Crystal record: La6AlInC2 (Fm-3m)

La6AlInC2 was derived from Ti3AlC (Pm-3m) by replacing Ti by La, then replacing 50% of the Al by In in an ordered pattern.

Structure relaxed by r2SCAN in our DFT code. Relaxed separately: the hybrid HSE06 (our DFT code), PBEsol (our DFT code) and the machine-learned potential SevenNet-0.

Computing times, on virtual CPUs of a shared AMD EPYC server
Method | k-points | One run
r2SCAN (our DFT code) | 6×6×6 | 58 s on 1 CPU
r2SCAN (VASP) | 6×6×6 | not given
PBEsol (our DFT code) | 6×6×6 | 23 s on 1 CPU
OFR2 (VASP) | 6×6×6 | not given
TPSS (VASP) | 6×6×6 | not given
HSE06 (our DFT code) | 6×6×6 | 1.8 min on 8 CPUs
N12-SX (VASP) | 6×6×6 | not given
SevenNet-0 | n/a | under 1 s on 1 CPU
One run is the wall time to compute the 10-atom cell from scratch, at fixed geometry with those k-points, plus any analysis of its bands, orbitals and charges, which differs between methods. N12-SX (VASP) takes its exact exchange from every second k-point along each axis.

The formation energy's elemental references include diamond-cubic C. HSE06 tends to make a metal's bands too wide and its moments too large, so a GGA is often nearer to measurement. The density of states is a broadened average over interpolated bands, and can be 20% or more from the value at the Fermi level itself.

Property | r2SCAN | HSE06 | PBEsol | SevenNet-0
Formation energy (eV/atom) | −0.398 | −0.353 | −0.242 | −0.304
Volume per atom (Å³) | 28.73 | 28.82 | 27.30 | 28.56
Bulk modulus (GPa) | n/a | 59 | 60 | 58
Density of states within 0.4 eV of E_F (states/eV per atom) | 0.66 | 0.50 | 0.81 | n/a
Shear modulus (GPa) | n/a | 43 | 36 | 20
Debye temperature from elasticity (K) | n/a | 293 | 266 | 205

It has no band gap in r2SCAN. It has none in HSE06 or N12-SX either.

At 0 K, r2SCAN finds it unstable, with imaginary vibration at the zone centre (down to 257i cm⁻¹).

The crystal is cubic, Fm-3m (No. 225), with a = 10.474 Å. Its sites are C 8c (1/4, 1/4, 1/4); In 4a (0, 0, 0); Al 4b (0, 0, 1/2); La 24d (0, 1/4, 1/4).